Crystal record: LuBiSc2O6 (P4/mmm)

This crystal was modelled from LaYAl2O6 (P4/mmm; itself made from LaAlO3 by substitution) by replacing Y by Bi, then replacing La by Lu, then replacing Al by Sc.

The geometry is from LDA (420 eV cutoff) under symmetry constraints. Single-point runs followed with the hybrid HSE06. Values from the machine-learned potential MACE-MPA-0 follow a separate relaxation.

Computing times, on virtual CPUs of a shared Intel Xeon (Granite Rapids) server
Method | k-points | One run
LDA | 9×9×5 | 59 s on 1 CPU
HSE06 | 5×5×3 | 1.8 min on 2 CPUs
MACE-MPA-0 | n/a | under 1 s on 1 CPU
One run is the wall time to compute the 10-atom cell from scratch, at fixed geometry with those k-points, plus any analysis of its bands, orbitals and charges, which differs between methods.

A machine-learned potential finds that this structure, once disturbed, distorts and gains at least 432 meV per atom. The HSE06 k-mesh misses a band edge, which was reached by a step of 0.17 eV along the LDA bands. Spin-orbit coupling is left out of the properties listed below, though the crystal holds Bi.

Property | Method and value
Band gap (eV) | LDA gives 1.30, HSE06 gives 2.39
Formation energy (eV/atom) | LDA gives −2.810, MACE-MPA-0 gives −2.633
Volume per atom (Å³) | LDA gives 12.31, MACE-MPA-0 gives 13.12
Harmonic-mean electron mass (m_e) | LDA gives 0.296

In LDA the gap is nearly direct; the valence edge is mainly O p.

At 0 K, LDA finds it unstable, with imaginary vibration at the zone centre (down to 239i cm⁻¹).

data_LuBiSc2O6
_symmetry_space_group_name_H-M 'P4/mmm'
_symmetry_Int_Tables_number 123
_cell_length_a 3.945
_cell_length_b 3.945
_cell_length_c 7.908
_cell_angle_alpha 90
_cell_angle_beta 90
_cell_angle_gamma 90
loop_
_atom_site_label
_atom_site_fract_x
_atom_site_fract_y
_atom_site_fract_z
O1 0 0.5 0.2674
O2 0 0 0
O3 0 0 0.5
Sc1 0 0 0.2541
Bi1 0.5 0.5 0
Lu1 0.5 0.5 0.5